Relaxed structures: SrSc2O4

One point defect at a time was put into SrSc2O4: O vacancy (next to 4 Sc); Sc vacancy. The perfect cell has 42 atoms. Its lattice was held, and the atoms relaxed.

SrSc2O4 (Cmcm), relaxed in r2SCAN+D3(BJ):
{"group": "Cmcm", "cell": {"a": 3.168, "b": 10.41, "c": 10.562}, "sites": [["O", "4a", 0, 0, 0], ["O", "4c", 0, 0.4356, 0.25], ["O", "8f", 0, 0.2631, 0.6048], ["Sc", "8f", 0, 0.365, 0.0705], ["Sr", "4c", 0, 0.1118, 0.25]]}

A neutral O vacancy (next to 4 Sc) in SrSc2O4 (Cmcm), 42-atom cell, relaxed in r2SCAN:
{"group": "C2/m", "cell": {"a": 10.447, "b": 9.538, "c": 10.6, "beta": 90.0}, "sites": [["O", "2c", 0, 0, 0.5], ["O", "4g", 0, 0.3358, 0], ["O", "4h", 0, 0.3337, 0.5], ["O", "4i", 0.0654, 0.5, 0.7502], ["O", "4i", 0.2368, 0.5, 0.3957], ["O", "4i", 0.2392, 0.5, 0.1048], ["O", "8j", 0.0643, 0.1668, 0.749], ["O", "8j", 0.2357, 0.1656, 0.1044], ["O", "8j", 0.2373, 0.1671, 0.3955], ["Sc", "4i", 0.1349, 0.5, 0.5705], ["Sc", "4i", 0.1353, 0.5, 0.9309], ["Sc", "8j", 0.1353, 0.1665, 0.5703], ["Sc", "8j", 0.1379, 0.1716, 0.9263], ["Sr", "4i", 0.1127, 0, 0.2519], ["Sr", "8j", 0.1104, 0.3334, 0.2503]]}

A neutral O vacancy (next to 4 Sc) in SrSc2O4 (Cmcm), 42-atom cell, relaxed in PBEsol:
{"group": "C2/m", "cell": {"a": 10.385, "b": 9.485, "c": 10.536, "beta": 90.0}, "sites": [["O", "2c", 0, 0, 0.5], ["O", "4g", 0, 0.3356, 0], ["O", "4h", 0, 0.3336, 0.5], ["O", "4i", 0.0649, 0.5, 0.7502], ["O", "4i", 0.2368, 0.5, 0.3952], ["O", "4i", 0.2394, 0.5, 0.1054], ["O", "8j", 0.0637, 0.1665, 0.7491], ["O", "8j", 0.2356, 0.1655, 0.1049], ["O", "8j", 0.2374, 0.1671, 0.395], ["Sc", "4i", 0.1347, 0.5, 0.5703], ["Sc", "4i", 0.1348, 0.5, 0.9314], ["Sc", "8j", 0.1352, 0.1664, 0.5701], ["Sc", "8j", 0.1381, 0.1721, 0.9263], ["Sr", "4i", 0.1129, 0, 0.2517], ["Sr", "8j", 0.1101, 0.3334, 0.2504]]}

A neutral O vacancy (next to 4 Sc) in SrSc2O4 (Cmcm), 42-atom cell, relaxed in r2SCAN+D3(BJ):
{"group": "C2/m", "cell": {"a": 10.41, "b": 9.505, "c": 10.562, "beta": 90.0}, "sites": [["O", "2c", 0, 0, 0.5], ["O", "4g", 0, 0.3356, 0], ["O", "4h", 0, 0.3337, 0.5], ["O", "4i", 0.0653, 0.5, 0.7503], ["O", "4i", 0.2366, 0.5, 0.3954], ["O", "4i", 0.2391, 0.5, 0.1051], ["O", "8j", 0.0642, 0.1667, 0.7491], ["O", "8j", 0.2355, 0.1656, 0.1047], ["O", "8j", 0.2372, 0.1671, 0.3953], ["Sc", "4i", 0.1348, 0.5, 0.5705], ["Sc", "4i", 0.1352, 0.5, 0.9309], ["Sc", "8j", 0.1352, 0.1665, 0.5702], ["Sc", "8j", 0.1376, 0.1714, 0.9265], ["Sr", "4i", 0.1129, 0, 0.2519], ["Sr", "8j", 0.1107, 0.3334, 0.2503]]}

A neutral Sc vacancy in SrSc2O4 (Cmcm), 42-atom cell, spin-polarized, relaxed in r2SCAN:
41
Lattice="4.769 -5.2236 0 -4.769 -5.2236 0 0 0 -10.5998" pbc="T T T"
Sc -0.069 -6.619 -9.871
Sc 3.248 -6.619 -9.871
O -1.393 -8.105 -9.505
O 1.59 -7.995 -9.5
O -0.197 -2.882 -9.505
Sr 1.59 -3.79 -8.148
Sr 0.029 -9.301 -7.96
Sr -1.619 -4.077 -7.96
O -3.179 -6.06 -7.879
O -0.016 -5.857 -7.95
O 3.195 -5.857 -7.95
O 1.59 -7.954 -6.407
O -1.589 -7.932 -6.386
O -0.001 -2.708 -6.386
Sc 0.019 -6.604 -6.057
Sc 3.161 -6.604 -6.057
Sc -3.179 -6.653 -5.872
O 0.007 -10.433 -5.278
O -1.597 -5.21 -5.278
O 1.59 -5.216 -5.276
Sc -3.179 -3.778 -4.523
Sc -0.009 -3.814 -4.55
Sc 3.189 -3.814 -4.55
O 0.004 -7.684 -4.185
O -1.594 -2.46 -4.185
O 1.59 -2.473 -4.125
O 0.025 -4.515 -2.669
O 3.154 -4.515 -2.669
Sr -1.553 -6.356 -2.601
Sr 1.59 -6.402 -2.587
O -3.179 -4.555 -2.639
Sr -0.037 -1.132 -2.601
O 1.59 -2.531 -1.259
O 0.031 -7.722 -1.121
O -1.62 -2.498 -1.121
Sc -3.179 -3.968 -0.659
Sc -0.041 -3.848 -0.711
Sc 3.22 -3.848 -0.711
O -1.449 -5.196 -0.132
O 4.628 -5.196 -0.132
O 1.59 -5.204 -0.018

A neutral Sc vacancy in SrSc2O4 (Cmcm), 42-atom cell, spin-polarized, relaxed in PBEsol:
41
Lattice="4.7427 -5.1925 0 -4.7427 -5.1925 0 0 0 -10.5357" pbc="T T T"
Sc -0.048 -6.559 -9.82
Sc 3.21 -6.559 -9.82
O -1.396 -8.04 -9.435
O 1.581 -7.937 -9.44
O -0.185 -2.847 -9.435
Sr 1.581 -3.778 -8.076
Sr 0.032 -9.291 -7.929
O 0.037 -5.82 -7.904
O 3.124 -5.82 -7.904
Sr -1.613 -4.098 -7.929
O -3.162 -5.91 -7.748
O -1.569 -7.909 -6.358
O 1.581 -7.925 -6.37
O -0.012 -2.716 -6.358
Sc 0.019 -6.585 -6.022
Sc 3.143 -6.585 -6.022
Sc -3.162 -6.589 -5.898
O -1.575 -5.193 -5.229
O 1.581 -5.203 -5.238
O 4.737 -5.193 -5.229
Sc -3.162 -3.775 -4.502
Sc -0.006 -3.805 -4.541
Sc 3.168 -3.805 -4.541
O 0.005 -7.654 -4.157
O -1.586 -2.462 -4.157
O 1.581 -2.476 -4.113
O 0.013 -4.508 -2.657
O 3.149 -4.508 -2.657
Sr 1.581 -6.369 -2.589
Sr -1.56 -6.333 -2.593
O -3.162 -4.528 -2.609
Sr -0.021 -1.141 -2.593
O 1.581 -2.512 -1.236
O 0.029 -7.657 -1.119
O -1.61 -2.464 -1.119
Sc -0.008 -3.79 -0.731
Sc 3.17 -3.789 -0.731
Sc -3.162 -3.928 -0.65
O -1.426 -5.128 -0.086
O 4.588 -5.128 -0.086
O 1.581 -5.171 -0.023

A neutral Sc vacancy in SrSc2O4 (Cmcm), 42-atom cell, spin-polarized, relaxed in r2SCAN+D3(BJ):
41
Lattice="4.7527 -5.2052 0 -4.7527 -5.2052 0 0 0 -10.5623" pbc="T T T"
Sc -0.067 -6.593 -9.835
Sc 3.236 -6.593 -9.835
O -1.393 -8.073 -9.467
O 1.584 -7.966 -9.462
O -0.191 -2.868 -9.467
Sr 1.584 -3.782 -8.113
Sr 0.031 -9.271 -7.934
O -3.168 -6.051 -7.868
O -0.012 -5.834 -7.921
O 3.181 -5.834 -7.921
Sr -1.615 -4.066 -7.934
O -1.582 -7.907 -6.369
O 1.584 -7.929 -6.388
O -0.002 -2.702 -6.369
Sc 0.019 -6.58 -6.035
Sc 3.15 -6.58 -6.035
Sc -3.168 -6.628 -5.858
O 0.008 -10.396 -5.264
O -1.592 -5.191 -5.264
O 1.584 -5.196 -5.258
Sc -3.168 -3.767 -4.508
Sc -0.009 -3.801 -4.536
Sc 3.177 -3.801 -4.536
O 0.004 -7.654 -4.168
O -1.588 -2.449 -4.168
O 1.584 -2.461 -4.109
O 0.026 -4.498 -2.658
O 3.143 -4.498 -2.658
Sr 1.584 -6.382 -2.578
Sr -1.547 -6.334 -2.592
O -3.168 -4.538 -2.629
Sr -0.037 -1.129 -2.592
O 1.584 -2.513 -1.247
O 0.03 -7.693 -1.118
O -1.614 -2.488 -1.118
Sc -3.168 -3.958 -0.652
Sc -0.038 -3.832 -0.707
Sc 3.206 -3.832 -0.707
O -1.448 -5.178 -0.125
O 4.616 -5.178 -0.125
O 1.584 -5.187 -0.018
